Relaxed structures: W2CrTeO12

One point defect at a time was put into W2CrTeO12: O vacancy (site 10 of 12); W vacancy (5-fold site); O interstitial. The perfect cell has 32 atoms. Its lattice was held, and the atoms relaxed.

W2CrTeO12 (P1), relaxed in HSE06:
32
Lattice="-5.1315 -5.2852 -0.0167 5.1399 -5.2842 -0.0142 -0.0036 5.0164 7.3511" pbc="T T T"
W -2.525 -2.617 0.224
W 2.61 -2.616 0.225
O 1.497 -6.619 0.497
O -4.157 -4.074 0.477
O 0.978 -4.074 0.479
O 1.493 -1.335 0.513
O -0.435 -5.674 1.96
O -2.183 -3.091 2.034
O 2.953 -3.091 2.035
O -0.44 -0.389 1.975
W -0.064 -5.753 3.632
O 1.45 -4.63 3.583
O -4.066 -1.974 3.606
O 1.07 -1.973 3.607
W -0.068 -0.468 3.648
O 1.446 0.655 3.599
Te -2.584 -3.124 3.898
Te 2.552 -3.124 3.899
O -1.102 -4.267 4.203
O -1.488 -1.606 4.195
O 3.647 -1.606 4.196
O -1.106 1.018 4.219
O -3.017 -3.201 5.745
O 2.119 -3.2 5.746
O 0.427 -5.74 5.791
O 0.423 -0.455 5.806
O -1.429 0.523 7.213
O 3.706 0.523 7.214
Cr -0.006 -5.498 7.304
O -1.045 -2.036 7.258
Cr -0.011 -0.213 7.319
O -1.049 3.248 7.273

W2CrTeO12 (P1), relaxed in PBEsol:
32
Lattice="-5.078 -5.2707 0.0113 5.0862 -5.2697 0.0123 -0.0047 4.965 7.2895" pbc="T T T"
W -2.505 -2.634 0.242
W 2.577 -2.633 0.243
O -4.096 -4.056 0.54
O 0.986 -4.056 0.541
O 1.458 -6.6 0.572
O 1.454 -1.33 0.56
O -0.505 -5.65 1.971
O -2.063 -3.075 2.04
O 3.019 -3.074 2.041
O -0.509 -0.379 1.959
O 1.506 -4.703 3.52
O -4.087 -2.045 3.531
O 0.995 -2.045 3.532
O 1.502 0.567 3.508
W -0.069 -0.485 3.639
W -0.064 -5.756 3.651
Te -2.549 -3.136 3.902
Te 2.533 -3.136 3.903
O -1.01 -4.218 4.28
O -1.535 -1.551 4.252
O 3.547 -1.55 4.253
O -1.014 1.052 4.268
O -3.084 -3.233 5.74
O 1.998 -3.233 5.74
O 0.477 -5.762 5.766
O 0.473 -0.492 5.755
O -1.438 0.495 7.136
O 3.644 0.496 7.137
O -1.024 -2.067 7.181
O -1.029 3.203 7.169
Cr -0.002 -5.547 7.303
Cr -0.007 -0.277 7.292

W2CrTeO12 (P1), relaxed in r2SCAN:
32
Lattice="-5.0486 -5.2677 0.031 5.0582 -5.2682 0.0332 -0.0045 4.9347 7.246" pbc="T T T"
W -2.48 -2.62 0.252
W 2.573 -2.621 0.253
O 1.505 -6.561 0.622
O -4.117 -4.022 0.574
O 0.936 -4.022 0.575
O 1.5 -1.293 0.589
O -0.53 -5.667 1.989
O -2.047 -3.091 2.049
O -0.535 -0.399 1.957
O 3.006 -3.091 2.05
O 1.492 -4.707 3.519
O -4.059 -2.058 3.518
O 0.994 -2.058 3.519
O 1.487 0.561 3.487
W -0.076 -0.5 3.622
W -0.072 -5.768 3.654
Te -2.54 -3.149 3.9
Te 2.513 -3.149 3.901
O -1.018 -4.233 4.283
O -1.527 -1.576 4.25
O 3.527 -1.576 4.252
O -1.022 1.035 4.251
O -3.072 -3.238 5.73
O 1.981 -3.238 5.731
O 0.508 -0.511 5.748
O 0.513 -5.779 5.78
O -1.455 0.423 7.083
O 3.598 0.423 7.084
O -0.984 3.131 7.121
O -0.98 -2.137 7.153
Cr -0.003 -5.562 7.295
Cr -0.008 -0.294 7.263

A neutral O vacancy (site 10 of 12) in W2CrTeO12 (P1), 32-atom cell, relaxed in HSE06:
31
Lattice="-5.1315 -5.2852 -0.0167 5.1399 -5.2842 -0.0142 -0.0036 5.0164 7.3511" pbc="T T T"
Cr -0.025 -5.223 -0.015
W -2.501 -2.588 0.214
W 2.549 -2.559 0.218
O 0.904 -9.31 0.396
O 1.461 -1.238 0.449
O 1.514 -6.594 0.5
O 0.93 -4.044 0.511
O -2.172 -3.119 1.946
O -0.44 -0.373 1.929
O 2.875 -3.055 2.05
O -0.387 -5.717 2.067
O 1.378 -4.63 3.65
O -3.92 -2.159 3.554
O 1.007 -2.007 3.63
W -0.09 -0.435 3.618
O 1.423 0.616 3.611
W 0.178 -6.046 3.668
Te -2.267 -3.35 3.925
Te 2.523 -3.086 3.904
O 3.669 -1.557 4.226
O -1.51 -1.537 4.168
O -1.121 1.078 4.173
O 0.273 -5.642 5.689
O 2.107 -3.193 5.736
O -3.003 -3.212 5.787
O 0.406 -0.425 5.825
O -1.458 0.505 7.22
O -1.034 3.282 7.221
Cr -0.076 -5.456 7.287
O -1.062 -2.028 7.3
O 3.63 0.529 7.272

A neutral O vacancy (site 10 of 12) in W2CrTeO12 (P1), 32-atom cell, relaxed in PBEsol:
31
Lattice="-5.078 -5.2707 0.0113 5.0862 -5.2697 0.0123 -0.0047 4.965 7.2895" pbc="T T T"
Cr -0.02 -5.232 0.025
W -2.479 -2.601 0.237
W 2.512 -2.576 0.234
O 0.919 -9.261 0.493
O 1.424 -1.228 0.495
O 1.48 -6.567 0.575
O 0.932 -4.016 0.573
O -0.502 -0.364 1.92
O -2.051 -3.093 1.967
O -0.452 -5.701 2.071
O 2.944 -3.033 2.056
O -3.932 -2.236 3.483
O 1.482 0.529 3.528
O 1.436 -4.691 3.585
O 0.919 -2.087 3.572
W -0.091 -0.449 3.62
W 0.174 -6.056 3.672
Te -2.203 -3.366 3.944
Te 2.503 -3.089 3.91
O -1.55 -1.502 4.213
O -1.034 1.106 4.224
O 3.593 -1.508 4.279
O 0.332 -5.645 5.671
O 1.99 -3.221 5.735
O -3.059 -3.247 5.77
O 0.449 -0.458 5.776
O -1.017 3.24 7.114
O -1.042 -2.062 7.218
O -1.472 0.475 7.158
O 3.563 0.507 7.202
Cr -0.066 -5.492 7.293

A neutral O vacancy (site 10 of 12) in W2CrTeO12 (P1), 32-atom cell, relaxed in r2SCAN:
31
Lattice="-5.0486 -5.2677 0.031 5.0582 -5.2682 0.0332 -0.0045 4.9347 7.246" pbc="T T T"
Cr -0.018 -5.223 0.041
W 2.505 -2.563 0.246
W -2.451 -2.593 0.252
O 1.464 -1.2 0.545
O 0.876 -9.237 0.553
O 1.521 -6.542 0.632
O 0.895 -3.996 0.608
O -0.541 -0.375 1.917
O -2.025 -3.113 1.975
O -0.476 -5.717 2.087
O 2.935 -3.055 2.067
O -3.911 -2.245 3.458
O 1.464 0.525 3.501
O 1.413 -4.69 3.586
O 0.923 -2.089 3.553
W -0.102 -0.459 3.6
W 0.166 -6.071 3.672
Te -2.201 -3.374 3.948
Te 2.48 -3.103 3.909
O -1.548 -1.519 4.213
O -1.046 1.089 4.215
O 3.568 -1.532 4.274
O 0.387 -5.685 5.689
O 1.972 -3.22 5.727
O -3.07 -3.233 5.761
O 0.489 -0.483 5.77
O -1.479 0.41 7.1
O 3.527 0.442 7.124
O -0.975 3.173 7.07
O -1.005 -2.129 7.185
Cr -0.064 -5.512 7.282

A neutral W vacancy (5-fold site) in W2CrTeO12 (P1), 32-atom cell, spin-polarized, relaxed in HSE06:
31
Lattice="-5.1315 -5.2852 -0.0167 5.1399 -5.2842 -0.0142 -0.0036 5.0164 7.3511" pbc="T T T"
O -1.01 -1.748 0.099
W -2.488 -2.675 0.246
W 2.594 -2.648 0.229
O -4.119 -4.107 0.429
O 1.487 -6.707 0.495
O 1.062 -4.116 0.539
O 1.486 -1.359 0.559
O -0.463 -5.673 1.955
O 3.074 -3.116 2.03
O -0.481 -0.314 1.972
O -2.274 -3.216 2.053
O 0.986 -2.03 3.526
O 1.388 0.639 3.481
W -0.087 -5.706 3.617
O 1.408 -4.548 3.563
O -4.07 -1.911 3.621
Te -2.64 -3.147 3.932
Te 2.558 -3.066 3.87
O -1.082 -4.188 4.233
O -1.571 -1.593 4.196
O 3.555 -1.475 4.17
O -1.085 1.119 4.293
O 2.221 -3.173 5.743
O 0.436 -5.801 5.762
O -3.106 -3.289 5.766
O 0.522 -0.426 5.839
O -1.084 -2.054 7.191
O 3.74 0.492 7.222
O -1.372 0.566 7.179
Cr 0.031 -5.532 7.273
Cr 0.051 -0.228 7.285

A neutral W vacancy (5-fold site) in W2CrTeO12 (P1), 32-atom cell, spin-polarized, relaxed in PBEsol:
31
Lattice="-5.078 -5.2707 0.0113 5.0862 -5.2697 0.0123 -0.0047 4.965 7.2895" pbc="T T T"
W -2.505 -2.662 0.266
W 2.566 -2.612 0.255
O -4.152 -3.954 0.548
O 1.49 -6.59 0.587
O 1 -4.006 0.566
O 1.525 -1.217 0.594
O -0.278 -0.777 1.671
O -0.581 -5.645 1.989
O -2.121 -3.189 2.041
O 3.04 -3.036 2.035
O 1.387 -4.582 3.483
O -4.014 -1.916 3.482
O 1.214 0.701 3.506
W -0.095 -5.726 3.649
O 1.109 -1.964 3.574
Te -2.629 -3.161 3.916
Te 2.584 -3.153 3.909
O -1.399 -1.724 4.21
O -1.071 0.912 4.223
O 3.639 -1.616 4.332
O -1.16 -4.315 4.352
O 0.503 -5.747 5.767
O -3.152 -3.162 5.769
O 2.033 -3.226 5.767
O 0.522 -0.458 5.804
O -1.435 0.527 7.115
O -1.028 -2.07 7.158
O 3.613 0.498 7.163
O -0.98 3.183 7.23
Cr 0.005 -5.478 7.298
Cr 0.019 -0.256 7.268

A neutral W vacancy (5-fold site) in W2CrTeO12 (P1), 32-atom cell, spin-polarized, relaxed in r2SCAN:
31
Lattice="-5.0486 -5.2677 0.031 5.0582 -5.2682 0.0332 -0.0045 4.9347 7.246" pbc="T T T"
O -0.918 -1.814 0.035
W -2.456 -2.684 0.283
W 2.571 -2.626 0.266
O -4.112 -4.003 0.536
O 1.521 -6.622 0.636
O 1.004 -4.043 0.621
O 1.537 -1.27 0.628
O -0.6 -0.513 1.794
O -0.551 -5.659 1.986
O 3.113 -3.108 2.046
O -2.159 -3.248 2.07
O 1.361 0.575 3.437
O 1.44 -4.614 3.505
O 0.924 -2.104 3.474
O -4.055 -1.979 3.532
W -0.099 -5.719 3.644
Te -2.602 -3.171 3.945
Te 2.523 -3.09 3.873
O -1.582 -1.582 4.23
O 3.449 -1.458 4.229
O -1.02 -4.171 4.316
O -1.015 1.125 4.314
O 2.087 -3.211 5.741
O 0.529 -5.826 5.758
O -3.143 -3.297 5.768
O 0.619 -0.495 5.783
O -1.399 0.458 7.035
O -0.99 -2.157 7.102
O 3.612 0.388 7.095
Cr 0.059 -0.304 7.223
Cr 0.035 -5.563 7.273

A neutral O interstitial in W2CrTeO12 (P1), 32-atom cell, spin-polarized, relaxed in HSE06:
33
Lattice="-5.1315 -5.2852 -0.0167 5.1399 -5.2842 -0.0142 -0.0036 5.0164 7.3511" pbc="T T T"
Cr -0.064 -5.309 0.191
W 2.513 -2.673 0.203
W -2.555 -2.649 0.188
O 1.322 -6.787 0.446
O -4.053 -4.191 0.482
O 1.115 -4.209 0.527
O 1.328 -1.453 0.523
O -0.624 -0.368 1.93
O 3.237 -5.679 1.956
O -0.472 -5.629 2.004
O -2.137 -3.084 2.008
O 2.992 -3.028 2.025
O -4.034 -1.944 3.545
O 1.099 -1.943 3.545
O 1.426 0.676 3.478
O 1.402 -4.58 3.562
W -0.052 -5.749 3.695
Te -2.578 -3.118 3.863
Te 2.563 -3.122 3.864
W 0.056 -0.474 4.061
O -1.143 -4.296 4.237
O -1.42 -1.655 4.22
O 3.671 -1.631 4.218
O -1.118 0.996 4.181
O 0.478 -5.782 5.723
O -3.078 -3.208 5.694
O 2.107 -3.248 5.703
O 0.486 -0.443 5.743
O 3.812 0.587 7.144
O -1.189 -2.002 7.221
O -1.402 0.529 7.24
O -1.148 3.301 7.181
Cr 0.035 -5.526 7.262

A neutral O interstitial in W2CrTeO12 (P1), 32-atom cell, spin-polarized, relaxed in r2SCAN:
33
Lattice="-5.0486 -5.2677 0.031 5.0582 -5.2682 0.0332 -0.0045 4.9347 7.246" pbc="T T T"
W -2.495 -2.662 0.209
W 2.496 -2.674 0.224
Cr -0.07 -5.308 0.256
O 1.334 -6.736 0.556
O 1.059 -4.152 0.635
O -4.026 -4.114 0.562
O 1.371 -1.388 0.582
O -0.619 -0.386 1.91
O 3.156 -5.689 1.991
O -0.573 -5.625 2.037
O -2.011 -3.079 2.025
O 3.039 -3.028 2.037
O 1.474 0.571 3.39
O 1.427 -4.653 3.501
O -4.044 -2.037 3.458
O 0.994 -2.039 3.465
W -0.067 -5.765 3.725
Te -2.541 -3.14 3.862
Te 2.512 -3.141 3.859
W 0.067 -0.508 4.05
O -1.04 1.02 4.185
O -1.061 -4.244 4.313
O -1.478 -1.604 4.263
O 3.525 -1.586 4.264
O 0.551 -5.82 5.698
O 1.982 -3.283 5.679
O -3.124 -3.244 5.68
O 0.578 -0.498 5.718
O 3.681 0.461 7.038
O -1.059 3.172 7.048
O -1.094 -2.122 7.113
O -1.447 0.414 7.104
Cr 0.044 -5.585 7.249
